Relaxed structures: Ag3Mg

Films of Ag3Mg with (111) faces were cut to different thicknesses. Each has the bulk's composition, and bare surfaces. The in-plane lattice was held at the bulk's, and all atoms relaxed.

The (111) surface of Ag3Mg (Pm-3m), 4.8 Å film, relaxed in PBE (VASP):
8
Lattice="5.8847 0 0 -2.9423 5.0963 0 0 0 15.4024" pbc="T T F"
Ag 0 1.703 6.501
Ag -1.467 4.245 6.501
Ag 1.467 4.245 6.501
Mg 2.942 1.699 6.56
Mg 0 3.398 8.843
Ag 1.475 0.852 8.902
Ag 4.41 0.852 8.902
Ag 2.942 3.393 8.902

The (111) surface of Ag3Mg (Pm-3m), 7.2 Å film, relaxed in PBE (VASP):
12
Lattice="5.8847 0 0 -2.9423 5.0963 0 0 0 17.8048" pbc="T T F"
Mg 2.942 1.699 6.435
Ag 0 1.707 6.477
Ag -1.464 4.243 6.477
Ag 1.464 4.243 6.477
Ag 1.471 0.849 8.902
Ag 4.414 0.849 8.902
Mg 0 3.398 8.902
Ag 2.942 3.398 8.902
Ag -1.464 2.552 11.328
Ag 1.464 2.552 11.328
Ag 0 5.088 11.328
Mg 0 0 11.369

The (111) surface of Ag3Mg (Pm-3m), 9.6 Å film, relaxed in PBE (VASP):
16
Lattice="5.8847 0 0 -2.9423 5.0963 0 0 0 20.2072" pbc="T T F"
Ag 0 1.702 6.515
Mg 2.942 1.699 6.477
Ag -1.468 4.245 6.515
Ag 1.468 4.245 6.515
Ag 1.47 0.849 8.917
Ag 4.415 0.849 8.917
Mg 0 3.398 8.857
Ag 2.942 3.399 8.917
Ag -1.47 2.549 11.29
Ag 1.47 2.549 11.29
Ag 0 5.095 11.29
Mg 0 0 11.351
Ag 0 1.695 13.692
Mg 2.942 1.699 13.73
Ag -1.474 4.249 13.692
Ag 1.474 4.249 13.692
